BaCaTe4 (P4/nbm)

The starting structure is a calculated one from the Alexandria database (agm005823131).

HSE06: hybrid DFT (our DFT code), gave the structure
r2SCAN: meta-GGA DFT (our DFT code), relaxed for itself
PET-MAD-S 1.6: machine-learned potential, relaxed for itself
OFR2: meta-GGA DFT (VASP), at the HSE06 geometry

Computing times, on virtual CPUs of a shared Intel Xeon server
Method | k-points | One run
HSE06 (our DFT code) | 4×4×3 | 2.6 min on 4 CPUs
r2SCAN (our DFT code) | 4×4×3 | 2.7 min on 1 CPU
OFR2 (VASP) | 4×4×3 | not given
r2SCAN+D3(BJ)-ATM (our DFT code) | 4×4×3 | 90 s on 1 CPU
PET-MAD-S 1.6 | n/a | under 1 s on 1 CPU
One run is the wall time to compute the 12-atom cell from scratch, at fixed geometry with those k-points, plus any analysis of its bands, orbitals and charges, which differs between methods.

Spin-orbit coupling is left out of the properties listed below, though the crystal holds Te. OFR2 is an orbital-free form of r2SCAN, made for metals, which takes the density's Laplacian in place of the kinetic energy density. OFR2 typically makes a semiconductor's gap 1.0 eV too narrow.

The crystal is tetragonal, P4/nbm (No. 125, origin choice 1), with a = 7.015 Å, c = 8.539 Å. Its sites are Ca 2b (0, 0, 1/2); Te 8m (0.140, 0.360, 0.273); Ba 2a (0, 0, 0). Ba has 8 Te at 3.58 Å; Ca has 8 Te at 3.33 Å.

Property | Method and value
Band gap (eV) | HSE06 gives 0.88, r2SCAN gives 0.53, OFR2 gives 0.41
Formation energy (eV/atom) | HSE06 gives −1.287, r2SCAN gives −1.324, PET-MAD-S 1.6 gives −1.349
Volume per atom (Å³) | HSE06 gives 35.02, r2SCAN gives 35.37, PET-MAD-S 1.6 gives 35.31
Bulk modulus (GPa) | PET-MAD-S 1.6 gives 34
Harmonic-mean electron mass (m_e) | r2SCAN gives 0.430
Harmonic-mean hole mass (m_e) | r2SCAN gives 0.37
Shear modulus (GPa) | PET-MAD-S 1.6 gives 19
Debye temperature from elasticity (K) | PET-MAD-S 1.6 gives 191

In HSE06 the gap is indirect. PBEsol in our DFT code disagrees on the band gap, giving 0.07 eV. Local-orbital LDA in the program SIESTA disagrees on the band gap, giving 0.14 eV.

At 0 K, PBEsol in our DFT code finds no imaginary vibration at the zone centre.